Relaxed structures: Ga4AlP3As2

In Ga4AlP3As2, one As atom in 6 (next to 4 Ga) was replaced by Ge, Sb or Te. All runs used one cell of 30 atoms, in which the atoms and the lattice relaxed.

Ga4AlP3As2 (Cm), relaxed in r2SCAN+SOC:
{"group": "Cm", "cell": {"a": 12.994, "b": 3.917, "c": 9.594, "beta": 119.51}, "sites": [["Al", "2a", 0.2055, 0, 0.8092], ["As", "2a", 0.1011, 0.5, 0.6535], ["As", "2a", 0.4982, 0.5, 0.2455], ["Ga", "2a", 0.0002, 0, 0.9917], ["Ga", "2a", 0.1031, 0.5, 0.4003], ["Ga", "2a", 0.2956, 0.5, 0.2012], ["Ga", "2a", 0.3957, 0, 0.5976], ["P", "2a", 0.2003, 0, 0.0529], ["P", "2a", 0.2998, 0.5, 0.4504], ["P", "2a", 0.4006, 0, 0.8477]]}

Ga4AlP3As2 (Cm), relaxed in r2SCAN0+SOC:
{"group": "Cm", "cell": {"a": 12.946, "b": 3.902, "c": 9.559, "beta": 119.5}, "sites": [["Al", "2a", 0.2054, 0, 0.809], ["As", "2a", 0.1009, 0.5, 0.6532], ["As", "2a", 0.4982, 0.5, 0.2456], ["Ga", "2a", 0.0001, 0, 0.992], ["Ga", "2a", 0.103, 0.5, 0.4002], ["Ga", "2a", 0.2958, 0.5, 0.2012], ["Ga", "2a", 0.3958, 0, 0.5977], ["P", "2a", 0.2003, 0, 0.053], ["P", "2a", 0.2998, 0.5, 0.4504], ["P", "2a", 0.4006, 0, 0.8478]]}

Ga4AlP3As2 (Cm), relaxed in HSE06:
{"group": "Cm", "cell": {"a": 13.022, "b": 3.925, "c": 9.615, "beta": 119.5}, "sites": [["Al", "2a", 0.2057, 0, 0.8095], ["As", "2a", 0.1013, 0.5, 0.654], ["As", "2a", 0.4982, 0.5, 0.2455], ["Ga", "2a", 0.1032, 0.5, 0.4006], ["Ga", "2a", 0.2956, 0.5, 0.2008], ["Ga", "2a", 0.3957, 0, 0.5977], ["Ga", "2a", 0.5, 0.5, 0.9915], ["P", "2a", 0.2002, 0, 0.0525], ["P", "2a", 0.2999, 0.5, 0.4503], ["P", "2a", 0.4003, 0, 0.8476]]}

Ge substituting for As (next to 4 Ga) in Ga4AlP3As2 (Cm), 1 in 6, relaxed in r2SCAN:
30
Lattice="-6.5243 5.8415 -0.0093 6.5243 5.8415 0.0093 4.733 0 -8.3697" pbc="T T T"
Ga 4.696 0.011 -8.294
Ga 4.695 3.894 -8.329
Ga 4.696 7.777 -8.294
P 5.311 1.956 -7.079
P 5.311 5.833 -7.079
P 5.307 9.736 -7.09
Al 1.134 3.894 -6.783
Al 7.669 5.837 -6.784
Al 1.145 7.793 -6.793
As 1.773 1.945 -5.472
As 1.773 5.844 -5.472
As 1.786 9.736 -5.471
Ga 4.18 1.955 -5
Ga 4.18 5.834 -5
Ga 4.189 9.736 -4.999
P 4.761 3.894 -3.758
P -1.788 5.848 -3.775
P 4.736 7.782 -3.766
Ga 0.53 1.984 -3.365
Ga 0.53 5.805 -3.365
Ga 0.55 9.736 -3.37
As -5.332 5.855 -2.059
As 1.192 7.775 -2.05
Ge 1.211 3.894 -2.027
Ga 3.593 3.894 -1.687
Ga -2.903 5.844 -1.682
Ga 3.621 7.786 -1.673
P -2.367 3.894 -0.434
P 4.184 5.84 -0.435
P -2.34 7.79 -0.445

Ge substituting for As (next to 4 Ga) in Ga4AlP3As2 (Cm), 1 in 6, relaxed in PBEsol:
30
Lattice="-6.5152 5.8252 -0.0095 6.5152 5.8252 0.0095 4.7262 0 -8.3543" pbc="T T T"
Ga 4.688 0.013 -8.275
Ga 4.684 3.883 -8.31
Ga 4.688 7.754 -8.275
P 5.299 1.952 -7.064
P 5.3 5.815 -7.064
P 5.295 9.709 -7.076
Al 1.128 3.883 -6.776
Al 7.656 5.82 -6.779
Al 1.14 7.772 -6.789
As 1.772 1.939 -5.459
As 1.772 5.828 -5.459
As 1.787 9.709 -5.459
Ga 4.175 1.949 -4.988
Ga 4.175 5.818 -4.988
Ga 4.186 9.709 -4.988
P 4.756 3.883 -3.751
P -1.786 5.832 -3.768
P 4.73 7.76 -3.759
Ga 0.526 1.981 -3.359
Ga 0.526 5.786 -3.359
Ga 0.549 9.709 -3.363
As -5.324 5.841 -2.053
Ge 1.212 3.883 -2.018
As 1.191 7.751 -2.043
Ga 3.593 3.883 -1.686
Ga -2.899 5.827 -1.681
Ga 3.617 7.765 -1.672
P -2.362 3.883 -0.437
P 4.181 5.823 -0.44
P -2.334 7.769 -0.449

Ge substituting for As (next to 4 Ga) in Ga4AlP3As2 (Cm), 1 in 6, relaxed in r2SCAN+SOC:
30
Lattice="-6.5294 5.832 -0.0118 6.5294 5.832 0.0118 4.7335 0 -8.3737" pbc="T T T"
Ga 4.695 0.012 -8.296
Ga 4.694 3.888 -8.331
Ga 4.695 7.764 -8.296
P 5.313 1.953 -7.08
P 5.313 5.823 -7.08
P 5.309 9.72 -7.093
Al 1.131 3.888 -6.789
Al 7.671 5.828 -6.787
Al 1.141 7.78 -6.799
As 1.774 1.942 -5.476
As 1.774 5.834 -5.476
As 1.787 9.72 -5.474
Ga 4.181 1.952 -5.002
Ga 4.181 5.824 -5.002
Ga 4.188 9.72 -5.003
P 4.765 3.888 -3.757
P -1.791 5.838 -3.778
P 4.738 7.77 -3.766
Ga 0.525 1.982 -3.375
Ga 0.525 5.794 -3.375
Ga 0.547 9.72 -3.376
As -5.335 5.848 -2.061
Ge 1.215 3.888 -2.023
As 1.194 7.76 -2.049
Ga 3.596 3.888 -1.686
Ga -2.906 5.835 -1.685
Ga 3.624 7.773 -1.673
P -2.369 3.888 -0.434
P 4.189 5.831 -0.432
P -2.341 7.777 -0.444

Ge substituting for As (next to 4 Ga) in Ga4AlP3As2 (Cm), 1 in 6, relaxed in HSE06:
30
Lattice="-6.5436 5.817 -0.0194 6.5436 5.817 0.0194 4.7342 0 -8.4319" pbc="T T T"
Ga 4.695 3.878 -8.375
Ga 4.696 0.016 -8.348
Ga 4.696 7.74 -8.348
P 5.316 1.947 -7.115
P 5.316 5.809 -7.115
P 5.315 9.695 -7.139
Al 1.127 3.878 -6.852
Al 1.133 7.759 -6.855
Al 7.677 5.814 -6.836
As 1.774 1.938 -5.526
As 1.774 5.818 -5.526
As 1.779 9.695 -5.518
Ga 4.188 1.947 -5.034
Ga 4.188 5.809 -5.034
Ga 4.186 9.695 -5.045
P 4.769 3.878 -3.774
P -1.81 5.819 -3.806
P 4.733 7.754 -3.787
Ga 0.515 1.987 -3.437
Ga 0.515 5.769 -3.437
Ga 0.545 9.695 -3.409
As -5.348 5.85 -2.074
As 1.195 7.723 -2.055
Ge 1.221 3.878 -2.009
Ga 3.62 3.878 -1.689
Ga -2.908 5.82 -1.698
Ga 3.636 7.753 -1.678
P -2.378 3.878 -0.437
P 4.198 5.815 -0.423
P -2.346 7.758 -0.442

Sb substituting for As (next to 4 Ga) in Ga4AlP3As2 (Cm), 1 in 6, relaxed in r2SCAN:
30
Lattice="-6.5333 5.9095 0.0008 6.5333 5.9095 -0.0008 4.7524 0 -8.393" pbc="T T T"
Ga 4.725 0.018 -8.313
Ga 4.725 7.862 -8.313
Ga 4.646 3.94 -8.216
P 5.33 1.967 -7.077
P 5.33 5.912 -7.077
P 5.312 9.849 -7.117
Al 1.125 3.94 -6.787
Al 7.703 5.892 -6.807
Al 1.169 7.897 -6.806
As 1.776 1.957 -5.522
As 1.776 5.922 -5.522
As 1.8 9.849 -5.488
Ga 4.18 1.966 -5.004
Ga 4.18 5.913 -5.004
Ga 4.206 9.849 -5.019
P 4.79 3.94 -3.798
P -1.804 5.919 -3.784
P 4.729 7.869 -3.784
Ga 0.522 1.87 -3.429
Ga 0.522 6.01 -3.429
Ga 0.578 9.849 -3.366
Sb 1.194 3.94 -2.061
As -5.339 5.89 -2.058
As 1.194 7.898 -2.059
Ga 3.757 3.94 -1.68
Ga -2.904 5.91 -1.682
Ga 3.629 7.879 -1.683
P -2.399 3.94 -0.422
P 4.199 5.918 -0.441
P -2.334 7.871 -0.44

Sb substituting for As (next to 4 Ga) in Ga4AlP3As2 (Cm), 1 in 6, relaxed in PBEsol:
30
Lattice="-6.5204 5.897 0.001 6.5204 5.897 -0.001 4.7435 0 -8.3758" pbc="T T T"
Ga 4.714 0.019 -8.292
Ga 4.714 7.843 -8.292
Ga 4.634 3.931 -8.194
P 5.317 1.963 -7.061
P 5.317 5.899 -7.061
P 5.296 9.828 -7.103
Al 1.119 3.931 -6.778
Al 7.686 5.877 -6.799
Al 1.166 7.883 -6.798
As 1.774 1.953 -5.512
As 1.774 5.91 -5.512
As 1.8 9.828 -5.473
Ga 4.174 1.962 -4.991
Ga 4.174 5.901 -4.991
Ga 4.202 9.828 -5.007
P 4.781 3.931 -3.793
P -1.8 5.906 -3.776
P 4.72 7.854 -3.777
Ga 0.52 1.865 -3.422
Ga 0.52 5.997 -3.422
Ga 0.576 9.828 -3.357
Sb 1.193 3.931 -2.053
As -5.327 5.878 -2.049
As 1.193 7.881 -2.05
Ga 3.753 3.931 -1.679
Ga -2.896 5.897 -1.679
Ga 3.624 7.862 -1.68
P -2.394 3.931 -0.425
P 4.193 5.905 -0.446
P -2.328 7.854 -0.445

Sb substituting for As (next to 4 Ga) in Ga4AlP3As2 (Cm), 1 in 6, relaxed in r2SCAN+SOC:
30
Lattice="-6.5329 5.9091 0.0007 6.5329 5.9091 -0.0007 4.7521 0 -8.3927" pbc="T T T"
Ga 4.725 0.018 -8.313
Ga 4.725 7.861 -8.313
Ga 4.646 3.939 -8.216
P 5.33 1.967 -7.077
P 5.33 5.912 -7.077
P 5.312 9.848 -7.116
Al 1.125 3.939 -6.787
Al 7.702 5.891 -6.807
Al 1.169 7.897 -6.806
As 1.776 1.957 -5.522
As 1.776 5.922 -5.522
As 1.8 9.848 -5.487
Ga 4.18 1.966 -5.004
Ga 4.18 5.913 -5.004
Ga 4.206 9.848 -5.018
P 4.789 3.939 -3.798
P -1.804 5.919 -3.783
P 4.729 7.869 -3.784
Ga 0.522 1.87 -3.429
Ga 0.522 6.009 -3.429
Ga 0.578 9.848 -3.366
Sb 1.194 3.939 -2.061
As -5.339 5.89 -2.058
As 1.194 7.898 -2.059
Ga 3.756 3.939 -1.68
Ga -2.904 5.91 -1.682
Ga 3.629 7.878 -1.682
P -2.399 3.939 -0.422
P 4.199 5.917 -0.441
P -2.334 7.87 -0.44

Sb substituting for As (next to 4 Ga) in Ga4AlP3As2 (Cm), 1 in 6, relaxed in r2SCAN0+SOC:
30
Lattice="-6.5083 5.885 0.0006 6.5083 5.885 -0.0006 4.734 0 -8.3616" pbc="T T T"
Ga 4.708 0.017 -8.285
Ga 4.708 7.829 -8.285
Ga 4.63 3.923 -8.188
P 5.309 1.959 -7.052
P 5.309 5.888 -7.052
P 5.291 9.808 -7.091
Al 1.121 3.923 -6.76
Al 7.673 5.867 -6.78
Al 1.165 7.865 -6.779
As 1.77 1.949 -5.499
As 1.77 5.898 -5.499
As 1.794 9.808 -5.465
Ga 4.163 1.958 -4.985
Ga 4.163 5.888 -4.985
Ga 4.189 9.808 -5
P 4.771 3.923 -3.784
P -1.797 5.895 -3.769
P 4.711 7.837 -3.77
Ga 0.521 1.863 -3.415
Ga 0.521 5.984 -3.415
Ga 0.577 9.808 -3.353
Sb 1.189 3.923 -2.054
As -5.318 5.866 -2.051
As 1.19 7.866 -2.052
Ga 3.739 3.923 -1.673
Ga -2.896 5.886 -1.676
Ga 3.613 7.846 -1.676
P -2.39 3.923 -0.421
P 4.183 5.894 -0.44
P -2.325 7.838 -0.439

Sb substituting for As (next to 4 Ga) in Ga4AlP3As2 (Cm), 1 in 6, relaxed in HSE06:
30
Lattice="-6.5458 5.9201 0.0003 6.5458 5.9201 -0.0003 4.761 0 -8.4101" pbc="T T T"
Ga 4.734 0.017 -8.329
Ga 4.734 7.876 -8.329
Ga 4.657 3.947 -8.233
P 5.343 1.971 -7.092
P 5.343 5.923 -7.092
P 5.325 9.867 -7.13
Al 1.126 3.947 -6.804
Al 7.716 5.902 -6.823
Al 1.17 7.911 -6.822
As 1.779 1.961 -5.537
As 1.779 5.933 -5.537
As 1.802 9.867 -5.503
Ga 4.189 1.97 -5.014
Ga 4.189 5.924 -5.014
Ga 4.214 9.867 -5.029
P 4.797 3.947 -3.804
P -1.809 5.93 -3.791
P 4.737 7.884 -3.791
Ga 0.523 1.875 -3.438
Ga 0.523 6.019 -3.438
Ga 0.578 9.867 -3.375
Sb 1.196 3.947 -2.066
As -5.35 5.901 -2.063
As 1.196 7.912 -2.063
Ga 3.761 3.947 -1.68
Ga -2.911 5.921 -1.683
Ga 3.635 7.893 -1.683
P -2.404 3.947 -0.42
P 4.206 5.928 -0.438
P -2.339 7.885 -0.438

Te substituting for As (next to 4 Ga) in Ga4AlP3As2 (Cm), 1 in 6, relaxed in r2SCAN:
30
Lattice="-6.5435 5.9384 0.0119 6.5435 5.9384 -0.0119 4.7742 0 -8.3607" pbc="T T T"
Ga -1.806 5.947 -8.257
Ga 4.737 7.91 -8.269
Ga 4.606 3.959 -8.079
P 5.354 1.964 -7.06
P 5.354 5.954 -7.06
P 5.33 9.897 -7.097
Al 1.13 3.959 -6.77
Al 7.718 5.921 -6.783
Al 1.175 7.935 -6.771
As 1.8 1.977 -5.508
As 1.8 5.941 -5.508
As 1.81 9.897 -5.471
Ga 4.205 1.975 -4.983
Ga 4.205 5.943 -4.983
Ga 4.22 9.897 -5.008
P 4.807 3.959 -3.8
P -1.799 5.937 -3.769
P 4.745 7.92 -3.781
Ga 0.512 1.806 -3.459
Ga 0.512 6.112 -3.459
Ga 0.587 9.897 -3.351
Te 1.198 3.959 -2.045
As -5.34 5.918 -2.023
As 1.203 7.939 -2.035
Ga 3.868 3.959 -1.656
Ga -2.901 5.942 -1.673
Ga 3.643 7.914 -1.684
P -2.411 3.959 -0.437
P 4.195 5.955 -0.445
P -2.349 7.901 -0.433

Te substituting for As (next to 4 Ga) in Ga4AlP3As2 (Cm), 1 in 6, relaxed in PBEsol:
30
Lattice="-6.5295 5.9248 0.0146 6.5295 5.9248 -0.0146 4.7674 0 -8.3423" pbc="T T T"
Ga -1.804 5.933 -8.233
Ga 4.726 7.891 -8.247
Ga 4.595 3.95 -8.058
P 5.315 9.875 -7.083
P 5.341 1.958 -7.044
P 5.341 5.942 -7.044
Al 1.128 3.95 -6.762
Al 7.702 5.907 -6.774
Al 1.173 7.918 -6.759
As 1.803 1.974 -5.496
As 1.803 5.926 -5.496
As 1.811 9.875 -5.454
Ga 4.202 1.97 -4.971
Ga 4.202 5.93 -4.971
Ga 4.216 9.875 -4.997
P 4.798 3.95 -3.797
P -1.792 5.922 -3.76
P 4.738 7.903 -3.774
Ga 0.515 1.803 -3.449
Ga 0.515 6.097 -3.449
Ga 0.585 9.875 -3.34
Te 1.197 3.95 -2.034
As -5.327 5.904 -2.009
As 1.202 7.921 -2.024
Ga 3.861 3.95 -1.657
Ga -2.891 5.929 -1.67
Ga 3.639 7.896 -1.685
P -2.406 3.95 -0.443
P 4.185 5.943 -0.45
P -2.345 7.882 -0.435

Te substituting for As (next to 4 Ga) in Ga4AlP3As2 (Cm), 1 in 6, relaxed in r2SCAN+SOC:
30
Lattice="-6.544 5.9375 0.0124 6.544 5.9375 -0.0124 4.7752 0 -8.3605" pbc="T T T"
Ga -1.806 5.946 -8.256
Ga 4.738 7.908 -8.269
Ga 4.607 3.958 -8.079
P 5.354 1.964 -7.06
P 5.354 5.953 -7.06
P 5.331 9.896 -7.097
Al 1.131 3.958 -6.77
Al 7.719 5.92 -6.784
Al 1.175 7.934 -6.771
As 1.801 1.977 -5.508
As 1.801 5.94 -5.508
As 1.811 9.896 -5.471
Ga 4.206 1.975 -4.983
Ga 4.206 5.942 -4.983
Ga 4.22 9.896 -5.008
P 4.807 3.958 -3.801
P -1.798 5.936 -3.768
P 4.746 7.918 -3.781
Ga 0.512 1.805 -3.459
Ga 0.512 6.111 -3.459
Ga 0.587 9.896 -3.351
Te 1.198 3.958 -2.045
As -5.341 5.917 -2.023
As 1.203 7.937 -2.035
Ga 3.869 3.958 -1.656
Ga -2.901 5.942 -1.672
Ga 3.643 7.913 -1.685
P -2.411 3.958 -0.437
P 4.195 5.954 -0.445
P -2.349 7.9 -0.433

Te substituting for As (next to 4 Ga) in Ga4AlP3As2 (Cm), 1 in 6, relaxed in HSE06:
30
Lattice="-6.5587 5.9285 0.0029 6.5587 5.9285 -0.0029 4.7737 0 -8.392" pbc="T T T"
Ga -1.822 5.938 -8.3
Ga 4.737 7.896 -8.302
Ga 4.606 3.952 -8.11
P 5.363 1.961 -7.082
P 5.363 5.943 -7.082
P 5.338 9.881 -7.12
Al 1.125 3.952 -6.804
Al 7.727 5.912 -6.803
Al 1.168 7.921 -6.801
As 1.8 1.975 -5.532
As 1.8 5.929 -5.532
As 1.807 9.881 -5.493
Ga 4.21 1.973 -5.002
Ga 4.21 5.932 -5.002
Ga 4.222 9.881 -5.028
P 4.811 3.952 -3.807
P -1.809 5.926 -3.786
P 4.75 7.907 -3.789
Ga 0.507 1.805 -3.479
Ga 0.507 6.1 -3.479
Ga 0.582 9.881 -3.368
Te 1.194 3.952 -2.051
As -5.356 5.91 -2.04
As 1.203 7.923 -2.043
Ga 3.864 3.952 -1.658
Ga -2.914 5.933 -1.685
Ga 3.645 7.9 -1.688
P -2.415 3.952 -0.439
P 4.202 5.944 -0.434
P -2.357 7.889 -0.431
